Hexagonal LuScOs4 from first principles

This crystal was built from LuOs2 (P63/mmc) by replacing 50% of the Lu by Sc in an ordered pattern.

Method
The geometry is from r2SCAN (VASP, 500 eV cutoff) under symmetry constraints. Values from PBEsol (VASP) and the machine-learned potential PET-OMat-S follow a separate relaxation.

Computing times, on virtual CPUs of a shared server
Method | k-points | One run
r2SCAN (VASP) | 7×7×4 | not given
r2SCAN (GPAW) | 7×7×4 | 8.6 min on 8 CPUs
PBEsol (VASP) | 7×7×4 | not given
MS2 (GPAW) | 7×7×4 | 6.2 min on 8 CPUs
PET-OMat-S | n/a | under 1 s on 1 CPU
One run is the wall time to compute the 12-atom cell from scratch, at fixed geometry with those k-points, plus any analysis of its bands, orbitals and charges, which differs between methods.

The density of states is a broadened average over interpolated bands, and can be 20% or more from the value at the Fermi level itself. The k-mesh alone can make changes of about 3% in the density of states, so its trend here is hardly resolved.

Structure
data_LuScOs4
_symmetry_space_group_name_H-M 'P63mc'
_symmetry_Int_Tables_number 186
_cell_length_a 5.198
_cell_length_b 5.198
_cell_length_c 8.686
_cell_angle_alpha 90
_cell_angle_beta 90
_cell_angle_gamma 120
loop_
_atom_site_label
_atom_site_fract_x
_atom_site_fract_y
_atom_site_fract_z
Sc1 0.3333 0.6667 0.4321
Lu1 0.3333 0.6667 0.0652
Os1 0.345 0.1725 0.2508
Os2 0 0 0.0003

Stability
At 0 K, PET-OMat-S finds no imaginary vibration in a supercell of 48 atoms.

Properties
Formation energy (eV/atom): r2SCAN gives −0.438, PBEsol gives −0.353, PET-OMat-S gives −0.394
Volume per atom (Å³): r2SCAN gives 16.94, PBEsol gives 16.66, PET-OMat-S gives 17.24
Bulk modulus (GPa): PET-OMat-S gives 224
Density of states within 0.4 eV of E_F (states/eV per atom): r2SCAN gives 0.85, PBEsol gives 0.90

It has no band gap in r2SCAN, and the states at the Fermi level are mainly Os d.